Tetragonal RhAg3Zn4 from first principles

This crystal was derived from PtAg3Zn4 (P4/mmm) by replacing Pt by Rh.

Method
Our DFT code relaxed the cell in r2SCAN, with our DFT code's soft PAW datasets, plane waves to 500 eV, Gaussian smearing of 0.1 eV. A copy was also relaxed with PBEsol (our DFT code) and the machine-learned potential SevenNet-l3i5.

Computing times, on virtual CPUs of a shared Intel Xeon server
Method | k-points | One run
r2SCAN (our DFT code) | 13×13×3 | 91 s on 1 CPU
r2SCAN (VASP) | 13×13×3 | not given
PBEsol (our DFT code) | 13×13×3 | 39 s on 1 CPU
r2SCAN-L (VASP) | 13×13×3 | not given
LAK (VASP) | 13×13×3 | not given
HSE06 (our DFT code) | 11×11×3 | 46 s on 8 CPUs
HISS+SOC (our DFT code) | 11×11×3 | 3.6 min on 16 CPUs
SevenNet-l3i5 | n/a | under 1 s on 1 CPU
PBEsol+DMFT (w2dynamics) | 12×12×4 | not given
One run is the wall time to compute the 8-atom cell from scratch, at fixed geometry with those k-points, plus any analysis of its bands, orbitals and charges, which differs between methods. DMFT's k-points and times are for primitive cells, which can have fewer atoms, and one run covers its bands and all the iterations of its loop.

The density of states is a broadened average over interpolated bands, and can be 20% or more from the value at the Fermi level itself.

Structure
The crystal is tetragonal (P4/mmm). Its primitive cell in extended XYZ format, in Å:
8
Lattice="3.0484 0 0 0 3.0484 0 0 0 12.8595" pbc="T T T"
Zn 1.524 1.524 1.41
Zn 1.524 1.524 11.45
Zn 1.524 1.524 4.768
Zn 1.524 1.524 8.092
Ag 0 0 6.43
Ag 0 0 3.098
Ag 0 0 9.761
Rh 0 0 0

Stability
At 0 K, PBEsol finds an imaginary vibration in a supercell of 256 atoms, which may only come from too few k-points.

Properties
Method | Formation energy (eV/atom) | Volume per atom (Å³) | Density of states at E_F (states/eV per atom) | Highest phonon at Γ (cm⁻¹)
r2SCAN | −0.156 | 14.94 | 0.25 | n/a
PBEsol | −0.163 | 14.63 | 0.26 | 208
SevenNet-l3i5 | −0.164 | 15.77 | n/a | 192

It has no band gap in r2SCAN. It has none in HSE06 or HISS+SOC either. Dynamical mean-field theory (PBEsol+DMFT in w2dynamics; U = 4.5 eV and J = 0.67 eV on Rh d) describes the paramagnet at 600 K. Such results depend on U and J. The paramagnet is a Fermi liquid. It has a mass enhancement of 1.0 and no large unscreened d moment.